Computed properties of HfNb2C2N (P3m1)

HfNb2C2N was derived from HfTi2C2N (P3m1; itself made from TiC by substitution) by replacing Ti by Nb.

How was it computed?
r2SCAN: meta-GGA DFT (our DFT code), gave the structure
PBEsol: plane-wave DFT (our DFT code), relaxed for itself

Computing times, on virtual CPUs of a shared Intel Xeon server
Method | k-points | One run
r2SCAN (our DFT code) | 13×13×5 | 91 s on 1 CPU
PBEsol (our DFT code) | 13×13×5 | 55 s on 1 CPU
TPSS (VASP) | 13×13×5 | not given
r2SCAN-L (VASP) | 13×13×5 | not given
HSE06 (our DFT code) | 11×11×4 | 57 s on 4 CPUs
One run is the wall time to compute the 6-atom cell from scratch, at fixed geometry with those k-points, plus any analysis of its bands, orbitals and charges, which differs between methods.

The formation energy's elemental references include diamond-cubic C. The plasma energy is the unscreened one, from the bands' slopes on the Fermi surface, which was sampled on a fine grid of its own, and not on the k-mesh. It is not the plasmon's energy, which is shifted by transitions between bands. Among metals that have been measured, Drude fits to optical data mostly come within 10% of such values for simple and noble metals. They are up to about 40% lower for transition metals and their compounds, and lower still for strongly correlated ones. The mean over directions is a root mean square. Spin-orbit coupling can matter with Hf: in tests on metals with 5d elements, it lowered the plasma energy by 5% typically and 17% at most. The product ρλ of resistivity and mean free path follows from the Fermi surface alone, which was sampled on a fine grid of its own, and not on the k-mesh. It assumes one mean free path λ for all electrons, and gives neither ρ nor λ by itself. The smaller it is, the less resistivity a thin film's or wire's surfaces add. As a guide to real films it is rough: among metals that have been measured, fits to resistivity against thickness match it for some, and are larger for most, at times tenfold. The mean over directions is a harmonic one, and can be far from the value in any one direction: here the values in the basal plane and along c differ by a factor of up to 1.9. Spin-orbit coupling can matter with Hf: in tests on W and Pt, it raised ρλ by 10 to 25%.

What does the calculation predict?
Method | Formation energy (eV/atom) | Volume per atom (Å³) | Drude plasma energy (mean over directions), in eV | Resistivity times mean free path, ρλ (mean over directions), in 10⁻¹⁶ Ω m²
r2SCAN | −1.080 | 11.47 | 5.78 | 10.7
PBEsol | −1.023 | 11.21 | 5.88 | 10.3

It has no band gap in r2SCAN, and the states at the Fermi level are mainly Nb d. It has none in HSE06 either.

What is known of its stability?
At 0 K, the machine-learned potential PET-OMat-S finds no imaginary vibration in a supercell of 24 atoms.

Where are the atoms?
Trigonal, P3m1 (No. 156), with a = 3.195 Å, c = 7.784 Å
C 1a (0, 0, 0.499), 1c (2/3, 1/3, 0.164)
N 1b (1/3, 2/3, 0.833)
Nb 1a (0, 0, 0.014), 1b (1/3, 2/3, 0.326)
Hf 1c (2/3, 1/3, 0.664)